Relaxed structures: Sc2SeTe2

One point defect at a time was put into a sheet of Sc2SeTe2: Te-on-Se antisite; Sc vacancy; Te vacancy. The perfect cell has 35 atoms. Its lattice was held, and the atoms relaxed.

A neutral Te-on-Se antisite in a sheet of Sc2SeTe2, 35-atom cell, relaxed in PBE (VASP):
35
Lattice="10.0498 -3.4814 0 -2.01 10.4441 0 0 0 20.0423" pbc="T T F"
Te 5.974 -1.135 6.638
Te 8.046 2.26 6.638
Te 4.07 2.357 6.638
Te 0.005 2.328 6.651
Te 2.01 5.802 6.676
Te 6.022 5.803 6.651
Te 0.003 9.276 6.651
Sc 7.979 -2.284 8.231
Sc 2.072 1.195 8.231
Sc 8.039 4.571 8.231
Sc 6.03 1.16 8.311
Sc 0.011 4.63 8.307
Sc 4.025 4.657 8.307
Sc 1.994 8.12 8.307
Te 0 0 10.021
Se 4.028 -0.005 10.02
Se 8.04 0.01 10.02
Se 2.019 3.486 10.022
Se 6.021 3.477 10.02
Se 0 6.953 10.022
Se 4.011 6.968 10.022
Sc 6.046 -1.157 11.735
Sc 4.015 2.306 11.735
Sc 8.029 2.333 11.735
Sc 2.01 5.802 11.731
Sc 0.001 2.392 11.811
Sc 5.968 5.768 11.811
Sc 0.061 9.247 11.811
Te 8.036 -2.313 13.391
Te 2.018 1.16 13.391
Te 6.03 1.16 13.366
Te 3.97 4.606 13.405
Te 8.035 4.635 13.391
Te -0.006 4.703 13.405
Te 2.066 8.098 13.405

A neutral Sc vacancy in a sheet of Sc2SeTe2, 35-atom cell, spin-polarized, relaxed in PBE (VASP):
34
Lattice="10.0498 -3.4814 0 -2.01 10.4441 0 0 0 20.0423" pbc="T T F"
Te 6.04 -1.186 6.682
Te 0 2.321 6.722
Te 4.001 2.307 6.667
Te 8.062 2.312 6.667
Te 1.983 5.806 6.682
Te 6.027 5.826 6.667
Te 0.016 9.305 6.682
Sc 6.047 1.159 8.322
Sc 4.01 4.627 8.322
Sc 8.032 4.658 8.322
Sc 2.01 8.123 8.335
Sc 8.054 -2.323 8.395
Sc 2.005 1.174 8.395
Sc -0.009 4.631 8.395
Se 4.004 0.003 10.035
Se 7.947 0.042 9.98
Se 2.092 3.541 9.98
Se 6.03 3.481 10.019
Se 0.006 6.947 10.035
Se 8.05 6.862 9.98
Se 4.03 6.975 10.035
Sc 6.072 -1.152 11.715
Sc 8.023 2.242 11.702
Sc 3.96 2.375 11.702
Sc 1.996 5.761 11.715
Sc 6.106 5.827 11.702
Sc -0.029 9.316 11.715
Te 8.18 -2.255 13.317
Te 1.883 1.249 13.317
Te -0.013 4.488 13.317
Te 5.952 1.166 13.372
Te 8.074 4.572 13.372
Te 4.063 4.707 13.372
Te 2.01 8.123 13.367

A neutral Te vacancy in a sheet of Sc2SeTe2, 35-atom cell, spin-polarized, relaxed in PBE (VASP):
34
Lattice="10.0498 -3.4814 0 -2.01 10.4441 0 0 0 20.0423" pbc="T T F"
Te 6.028 -1.158 6.704
Te -0.007 2.296 6.687
Te 4.002 2.339 6.687
Te 8.04 2.321 6.7
Te 2.009 5.8 6.704
Te 6.032 5.803 6.704
Te 0.025 9.29 6.687
Sc 8.036 -2.341 8.337
Sc 2.01 1.16 8.347
Sc 5.995 1.182 8.315
Sc -0.002 4.601 8.315
Sc 4.005 4.655 8.337
Sc 8.076 4.661 8.315
Sc 2.029 8.129 8.337
Se 7.98 0.043 10.001
Se 6.097 3.512 10.001
Se -0.007 6.889 10.001
Se 0.045 0.019 10.1
Se 3.981 0.029 10.1
Se 2.004 3.433 10.1
Se 4.02 6.963 10.056
Sc -0.244 2.441 11.542
Sc 4.246 2.472 11.542
Sc 0.018 9.012 11.542
Sc 5.964 -1.153 11.722
Sc 2.036 5.741 11.722
Sc 6.069 5.856 11.722
Sc 8.04 2.321 11.782
Te 8.062 -2.282 13.373
Te 5.944 1.198 13.383
Te 0.011 4.548 13.383
Te 4.042 4.603 13.373
Te 8.115 4.698 13.383
Te 1.965 8.123 13.373
